Relaxed structures: Mg4Au5Cu

In Mg4Au5Cu, one Mg atom in 16 (8-fold site) was replaced by Li or Cd. All runs used one cell of 40 atoms, in which the atoms and the lattice relaxed.

Mg4Au5Cu (P4/mmm), relaxed in r2SCAN:
{"group": "P4/mmm", "cell": {"a": 3.274, "c": 15.708}, "sites": [["Au", "1d", 0.5, 0.5, 0.5], ["Au", "2h", 0.5, 0.5, 0.0904], ["Au", "2h", 0.5, 0.5, 0.2924], ["Cu", "1a", 0, 0, 0], ["Mg", "2g", 0, 0, 0.1887], ["Mg", "2g", 0, 0, 0.3961]]}

Mg4Au5Cu (P4/mmm), relaxed in PBEsol:
{"group": "P4/mmm", "cell": {"a": 3.253, "c": 15.684}, "sites": [["Au", "1d", 0.5, 0.5, 0.5], ["Au", "2h", 0.5, 0.5, 0.0897], ["Au", "2h", 0.5, 0.5, 0.292], ["Cu", "1a", 0, 0, 0], ["Mg", "2g", 0, 0, 0.1883], ["Mg", "2g", 0, 0, 0.3959]]}

Li substituting for Mg (8-fold site) in Mg4Au5Cu (P4/mmm), 1 in 16, relaxed in r2SCAN:
{"group": "I4mm", "cell": {"a": 6.542, "c": 31.254}, "sites": [["Au", "8c", 0.2456, 0.2456, 0.1474], ["Au", "8c", 0.246, 0.246, 0.2488], ["Au", "8c", 0.2486, 0.2486, 0.5458], ["Au", "8c", 0.249, 0.249, 0.8531], ["Au", "8c", 0.2497, 0.2497, 0.9549], ["Cu", "2a", 0, 0, 0.0007], ["Cu", "2a", 0, 0, 0.5], ["Cu", "4b", 0, 0.5, 0.0003], ["Li", "2a", 0, 0, 0.1982], ["Mg", "2a", 0, 0, 0.0949], ["Mg", "2a", 0, 0, 0.3013], ["Mg", "2a", 0, 0, 0.4052], ["Mg", "2a", 0, 0, 0.5964], ["Mg", "2a", 0, 0, 0.698], ["Mg", "2a", 0, 0, 0.8001], ["Mg", "2a", 0, 0, 0.9053], ["Mg", "4b", 0, 0.5, 0.0952], ["Mg", "4b", 0, 0.5, 0.1981], ["Mg", "4b", 0, 0.5, 0.301], ["Mg", "4b", 0, 0.5, 0.4053]]}

Li substituting for Mg (8-fold site) in Mg4Au5Cu (P4/mmm), 1 in 16, relaxed in PBEsol:
{"group": "I4mm", "cell": {"a": 6.51, "c": 31.087}, "sites": [["Au", "8c", 0.2448, 0.2448, 0.1473], ["Au", "8c", 0.2451, 0.2451, 0.2486], ["Au", "8c", 0.2483, 0.2483, 0.5456], ["Au", "8c", 0.2488, 0.2488, 0.8533], ["Au", "8c", 0.2497, 0.2497, 0.9552], ["Cu", "2a", 0, 0, 0.0008], ["Cu", "2a", 0, 0, 0.5], ["Cu", "4b", 0, 0.5, 0.0004], ["Li", "2a", 0, 0, 0.1981], ["Mg", "2a", 0, 0, 0.0945], ["Mg", "2a", 0, 0, 0.3015], ["Mg", "2a", 0, 0, 0.4054], ["Mg", "2a", 0, 0, 0.5965], ["Mg", "2a", 0, 0, 0.6979], ["Mg", "2a", 0, 0, 0.7999], ["Mg", "2a", 0, 0, 0.9056], ["Mg", "4b", 0, 0.5, 0.0951], ["Mg", "4b", 0, 0.5, 0.198], ["Mg", "4b", 0, 0.5, 0.301], ["Mg", "4b", 0, 0.5, 0.4055]]}

Cd substituting for Mg (8-fold site) in Mg4Au5Cu (P4/mmm), 1 in 16, relaxed in r2SCAN:
{"group": "I4mm", "cell": {"a": 6.544, "c": 31.591}, "sites": [["Au", "8c", 0.2439, 0.2439, 0.645], ["Au", "8c", 0.2445, 0.2445, 0.7512], ["Au", "8c", 0.2477, 0.2477, 0.0448], ["Au", "8c", 0.2485, 0.2485, 0.3541], ["Au", "8c", 0.2494, 0.2494, 0.4548], ["Cd", "2a", 0, 0, 0.1979], ["Cu", "2a", 0, 0, 0.5005], ["Cu", "2a", 0, 0, 0.9991], ["Cu", "4b", 0, 0.5, 0.4998], ["Mg", "2a", 0, 0, 0.0951], ["Mg", "2a", 0, 0, 0.3015], ["Mg", "2a", 0, 0, 0.4059], ["Mg", "2a", 0, 0, 0.5928], ["Mg", "2a", 0, 0, 0.6981], ["Mg", "2a", 0, 0, 0.8033], ["Mg", "2a", 0, 0, 0.9056], ["Mg", "4b", 0, 0.5, 0.0938], ["Mg", "4b", 0, 0.5, 0.198], ["Mg", "4b", 0, 0.5, 0.3026], ["Mg", "4b", 0, 0.5, 0.4058]]}

Cd substituting for Mg (8-fold site) in Mg4Au5Cu (P4/mmm), 1 in 16, relaxed in PBEsol:
{"group": "I4mm", "cell": {"a": 6.504, "c": 31.491}, "sites": [["Au", "8c", 0.2444, 0.2444, 0.6449], ["Au", "8c", 0.2452, 0.2452, 0.7511], ["Au", "8c", 0.2475, 0.2475, 0.0446], ["Au", "8c", 0.2486, 0.2486, 0.3543], ["Au", "8c", 0.2491, 0.2491, 0.4552], ["Cd", "2a", 0, 0, 0.1978], ["Cu", "2a", 0, 0, 0.5007], ["Cu", "2a", 0, 0, 0.9991], ["Cu", "4b", 0, 0.5, 0.4998], ["Mg", "2a", 0, 0, 0.0951], ["Mg", "2a", 0, 0, 0.3015], ["Mg", "2a", 0, 0, 0.406], ["Mg", "2a", 0, 0, 0.5927], ["Mg", "2a", 0, 0, 0.698], ["Mg", "2a", 0, 0, 0.8032], ["Mg", "2a", 0, 0, 0.9059], ["Mg", "4b", 0, 0.5, 0.0936], ["Mg", "4b", 0, 0.5, 0.1979], ["Mg", "4b", 0, 0.5, 0.3026], ["Mg", "4b", 0, 0.5, 0.406]]}
